FeRuCo3Ni3 (P-4m2)

This crystal was modelled from Fe2Co3Ni3 (P-4m2; itself made from Ni3Fe by substitution) by making a 1 + 1 superlattice of Fe and Ru (001) planes.

Structure relaxed by PBE in the program VASP. Also run on that structure: r2SCAN+rVV10 (VASP). Relaxed separately: the machine-learned potential PET-OMat-S.

Computing times, on virtual CPUs of a shared server
Method | k-points | One run
PBE (VASP) | 11×11×6 | 2.2 min on 8 CPUs
r2SCAN+rVV10 (VASP) | 11×11×6 | 7.7 min on 16 CPUs
PET-OMat-S | n/a | under 1 s on 1 CPU
One run is the wall time to compute the 8-atom cell from scratch, at fixed geometry with those k-points, plus any analysis of its bands, orbitals and charges, which differs between methods.

The density of states is a broadened average over interpolated bands, and can be 20% or more from the value at the Fermi level itself. The spins were started parallel, and another order may lie lower.

Tetragonal, P-4m2 (No. 115), with a = 3.600 Å, c = 7.051 Å
Ru 1a (0, 0, 0)
Fe 1d (0, 0, 1/2)
Co 2g (1/2, 0, 0.256), 1c (1/2, 1/2, 1/2)
Ni 1b (1/2, 1/2, 0), 2g (0, 1/2, 0.253)

Property | PBE | PET-OMat-S | r2SCAN+rVV10
Formation energy (eV/atom) | 0.054 | 0.052 | n/a
Spin moment per atom (μB) | 1.28 | n/a | 1.52
Volume per atom (Å³) | 11.42 | 11.36 | n/a
Bulk modulus (GPa) | n/a | 176 | n/a
Density of states within 0.4 eV of E_F (states/eV per atom) | 1.19 | n/a | 0.73

It has no band gap in PBE, and the states at the Fermi level are mainly Co d and Ni d.

At 0 K, PET-OMat-S finds no imaginary vibration in a supercell of 32 atoms. In PBE it is unstable against its elements.